Relaxed structures: Pb2SiN2Cl2

In Pb2SiN2Cl2 at 2 GPa, every Pb atom was replaced by Ca or Ba. Each began in the structure of Pb2SiN2Cl2, and the atoms and the lattice relaxed at 2 GPa within its symmetry.

Pb2SiN2Cl2 (C2/m), at 2 GPa, relaxed in PBE (VASP):
{"group": "C2/m", "cell": {"a": 11.262, "b": 3.77, "c": 6.916, "beta": 98.88}, "sites": [["Cl", "4i", 0.0673, 0.5, 0.7707], ["N", "4i", 0.1394, 0, 0.4473], ["Pb", "4i", 0.203, 0.5, 0.2708], ["Si", "2c", 0, 0, 0.5]]}

Ca2SiN2Cl2 (C2/m), at 2 GPa, relaxed in PBE (VASP):
{"group": "C2/m", "cell": {"a": 10.676, "b": 3.889, "c": 6.694, "beta": 101.6}, "sites": [["Ca", "4i", 0.1966, 0.5, 0.2714], ["Cl", "4i", 0.1217, 0.5, 0.8465], ["N", "4i", 0.1337, 0, 0.425], ["Si", "2c", 0, 0, 0.5]]}

Ba2SiN2Cl2 (C2/m), at 2 GPa, relaxed in PBE (VASP) (doubtful):
{"group": "C2/m", "cell": {"a": 11.042, "b": 4.432, "c": 7.508, "beta": 102.23}, "sites": [["Ba", "4i", 0.1808, 0.5, 0.2599], ["Cl", "4i", 0.1209, 0.5, 0.8315], ["N", "4i", 0.1294, 0, 0.4348], ["Si", "2c", 0, 0, 0.5]]}
